Computed properties of CdHfCl6 (R-3m)

This crystal was derived from PbPtF6 (R-3m) by replacing Pb by Cd, then replacing F by Cl, then replacing Pt by Hf.

We optimised the atoms and lattice with plane-wave rev-vdW-DF2 in VASP, keeping the symmetry. We then ran the hybrid HSE06@PBE (GPAW) and rSCAN (GPAW) on the result.

Computing times, on virtual CPUs of a shared server
Method | k-points | One run
rev-vdW-DF2 (VASP) | 6×6×6 | not given
rSCAN (GPAW) | 6×6×6 | 6.7 min on 8 CPUs
HSE06@PBE (GPAW) | 4×4×4 | 6.2 min on 4 CPUs
One run is the wall time to compute the 8-atom cell from scratch, at fixed geometry with those k-points, plus any analysis of its bands, orbitals and charges, which differs between methods.

{"space_group": "R-3m (No. 166, hexagonal axes)", "abc_angstrom": [12.069, 12.069, 6.552], "angles": [90, 90, 120], "sites": [["Cl", "18h", 0.0942, 0.1884, 0.2251], ["Hf", "3a", 0, 0, 0], ["Cd", "3b", 0, 0, 0.5]]}

Property | Method and value
Band gap (eV) | rev-vdW-DF2 gives 3.71, HSE06@PBE gives 5.42, rSCAN gives 4.30
Formation energy (eV/atom) | rev-vdW-DF2 gives −1.616
Volume per atom (Å³) | rev-vdW-DF2 gives 34.44
Harmonic-mean electron mass (m_e) | rev-vdW-DF2 gives 1.293
Harmonic-mean hole mass (m_e) | rev-vdW-DF2 gives 3.81

In rev-vdW-DF2 the gap is direct; the valence edge is mainly Cl p; the conduction edge is mainly Hf d and Cd s. In Quantum ESPRESSO, rev-vdW-DF2 gives a volume per atom of 35.37 Å³.